Relaxed structures: HgZn3S4

Films of HgZn3S4 with (11-20) faces were cut to different thicknesses. Each has the bulk's composition, and bare surfaces. Indices refer to the conventional cell of the ordered crystal (P3m1). The in-plane lattice was held at the bulk's, and all atoms relaxed.

The (11-20) surface of HgZn3S4 (P3m1), 3.9 Å film, relaxed in PBEsol (VASP):
16
Lattice="12.8272 0 0 0 6.6826 0 0 0 14.9275" pbc="T T F"
S 5.299 1.135 6.137
S 11.951 1.192 6.437
S 8.828 3.242 6.403
S 2.267 3.325 6.444
Zn 3.267 1.399 7.063
Zn 9.837 1.385 7.183
Zn 0.156 3.058 7.165
Hg 6.497 3.084 7.181
Zn 9.837 4.726 7.744
Hg 6.497 6.426 7.746
Zn 0.156 6.399 7.763
Zn 3.267 4.741 7.865
S 11.951 4.534 8.491
S 8.828 6.583 8.525
S 2.267 6.667 8.484
S 5.299 4.476 8.79

The (11-20) surface of HgZn3S4 (P3m1), 5.8 Å film, relaxed in PBEsol (VASP):
24
Lattice="12.8272 0 0 0 6.6826 0 0 0 16.855" pbc="T T F"
S 5.305 0.886 6.175
S 12.033 1.068 6.45
S 2.294 3.466 6.439
S 8.977 3.494 6.419
Hg 6.664 2.836 6.663
Zn 3.251 1.486 6.872
Zn 0.156 3.044 6.937
Zn 9.898 1.503 6.955
S 2.31 0.033 8.428
S 8.815 0.08 8.428
Zn 12.762 0.068 8.428
S 5.383 4.266 8.428
Zn 3.043 4.434 8.428
Zn 9.581 4.52 8.428
S 11.973 4.51 8.428
Hg 6.111 6.666 8.428
Zn 9.898 1.503 9.901
Zn 0.156 3.044 9.918
Zn 3.251 1.486 9.983
Hg 6.664 2.836 10.192
S 12.033 1.068 10.405
S 2.294 3.466 10.416
S 8.977 3.494 10.436
S 5.305 0.886 10.68

The (11-20) surface of HgZn3S4 (P3m1), 7.7 Å film, relaxed in PBEsol (VASP):
32
Lattice="12.8272 0 0 0 6.6826 0 0 0 18.7826" pbc="T T F"
S 5.286 0.956 6.066
S 9.003 3.444 6.426
S 12.054 1.084 6.458
S 2.292 3.429 6.455
Hg 6.673 2.854 6.7
Zn 3.277 1.473 6.95
Zn 9.942 1.492 7.056
Zn 0.179 3.027 7.057
Hg 6.265 0.006 8.186
Zn 12.797 0.028 8.357
S 5.403 4.33 8.387
Zn 3.074 4.458 8.353
Zn 9.617 4.498 8.382
S 2.323 0.018 8.456
S 8.858 0.045 8.452
S 11.989 4.498 8.486
S 11.989 1.157 10.297
S 2.323 3.36 10.326
S 8.858 3.386 10.33
S 5.403 0.989 10.396
Zn 3.074 1.116 10.43
Zn 9.617 1.157 10.401
Zn 12.797 3.369 10.425
Hg 6.265 3.348 10.596
Zn 9.942 4.833 11.727
Zn 0.179 6.368 11.726
Zn 3.277 4.814 11.833
Hg 6.673 6.196 12.082
S 2.292 0.087 12.328
S 12.054 4.425 12.324
S 9.003 0.103 12.357
S 5.286 4.297 12.716

The (11-20) surface of HgZn3S4 (P3m1), 9.6 Å film, relaxed in PBEsol (VASP):
40
Lattice="12.8272 0 0 0 6.6826 0 0 0 20.7101" pbc="T T F"
S 5.282 0.923 6.05
S 9.035 3.455 6.446
S 12.075 1.068 6.493
S 2.3 3.439 6.469
Hg 6.733 2.775 6.585
Zn 3.286 1.483 6.941
Zn 9.964 1.493 7.063
Zn 0.191 3.022 7.053
S 5.395 4.327 8.224
Hg 6.266 6.679 8.208
S 2.331 0.015 8.446
S 8.863 0.036 8.442
Zn 12.808 0.037 8.42
Zn 3.072 4.453 8.394
Zn 9.639 4.5 8.428
S 12.001 4.508 8.471
Zn 3.084 1.139 10.355
S 5.406 1.056 10.355
Zn 9.636 1.141 10.355
S 12.006 1.136 10.355
S 2.313 3.372 10.355
Hg 6.361 3.448 10.355
S 8.915 3.385 10.355
Zn 12.788 3.362 10.355
S 12.001 4.508 12.24
S 2.331 0.015 12.264
S 8.863 0.036 12.268
Zn 12.808 0.037 12.291
Zn 3.072 4.453 12.316
Zn 9.639 4.5 12.282
S 5.395 4.327 12.487
Hg 6.266 6.679 12.502
Zn 9.964 1.493 13.647
Zn 0.191 3.022 13.657
Zn 3.286 1.483 13.769
Hg 6.733 2.775 14.125
S 12.075 1.068 14.217
S 2.3 3.439 14.241
S 9.035 3.455 14.264
S 5.282 0.923 14.66
